Relaxed structures: Ga6PAs5

One point defect at a time was put into Ga6PAs5: As vacancy (site 1 of 5); As vacancy (site 2 of 5). The perfect cell has 36 atoms. Its lattice was held, and the atoms relaxed.

Ga6PAs5 (P3m1), relaxed in PBEsol (VASP):
{"group": "P3m1", "cell": {"a": 3.962, "c": 19.605}, "sites": [["As", "1a", 0, 0, 0.0406], ["As", "1a", 0, 0, 0.3769], ["As", "1b", "1/3", "2/3", 0.2087], ["As", "1b", "1/3", "2/3", 0.5451], ["As", "1b", "1/3", "2/3", 0.8725], ["Ga", "1a", 0, 0, 0.1658], ["Ga", "1a", 0, 0, 0.5022], ["Ga", "1a", 0, 0, 0.8293], ["Ga", "1b", "1/3", "2/3", 0.3341], ["Ga", "1b", "1/3", "2/3", 0.6706], ["Ga", "1b", "1/3", "2/3", 0.9977], ["P", "1a", 0, 0, 0.7085]]}

A neutral As vacancy (site 1 of 5) in Ga6PAs5 (P3m1), 36-atom cell, spin-polarized, relaxed in PBEsol (VASP):
{"group": "P31m", "cell": {"a": 6.863, "c": 19.605}, "sites": [["As", "1a", 0, 0, 0.4561], ["As", "1a", 0, 0, 0.7906], ["As", "2b", "1/3", "2/3", 0.1268], ["As", "2b", "1/3", "2/3", 0.4501], ["As", "2b", "1/3", "2/3", 0.7964], ["As", "3c", 0, 0.3219, 0.9655], ["As", "3c", 0, 0.3367, 0.6234], ["Ga", "1a", 0, 0, 0.0262], ["Ga", "1a", 0, 0, 0.3305], ["Ga", "1a", 0, 0, 0.6643], ["Ga", "2b", "1/3", "2/3", 0.0028], ["Ga", "2b", "1/3", "2/3", 0.3218], ["Ga", "2b", "1/3", "2/3", 0.6692], ["Ga", "3c", 0, 0.3003, 0.1622], ["Ga", "3c", 0, 0.3265, 0.8386], ["Ga", "3c", 0, 0.3372, 0.4963], ["P", "3c", 0, 0.3246, 0.2855]]}

A neutral As vacancy (site 2 of 5) in Ga6PAs5 (P3m1), 36-atom cell, spin-polarized, relaxed in PBEsol (VASP):
{"group": "P31m", "cell": {"a": 6.863, "c": 19.605}, "sites": [["As", "1a", 0, 0, 0.1279], ["As", "1a", 0, 0, 0.794], ["As", "2b", "1/3", "2/3", 0.131], ["As", "2b", "1/3", "2/3", 0.459], ["As", "2b", "1/3", "2/3", 0.787], ["As", "3c", 0, 0.3239, 0.6185], ["As", "3c", 0, 0.3359, 0.9598], ["Ga", "1a", 0, 0, 0.0012], ["Ga", "1a", 0, 0, 0.3308], ["Ga", "1a", 0, 0, 0.6694], ["Ga", "2b", "1/3", "2/3", 0.0043], ["Ga", "2b", "1/3", "2/3", 0.3352], ["Ga", "2b", "1/3", "2/3", 0.659], ["Ga", "3c", 0, 0.2838, 0.4908], ["Ga", "3c", 0, 0.3301, 0.1738], ["Ga", "3c", 0, 0.3377, 0.8328], ["P", "3c", 0, 0.3333, 0.2959]]}
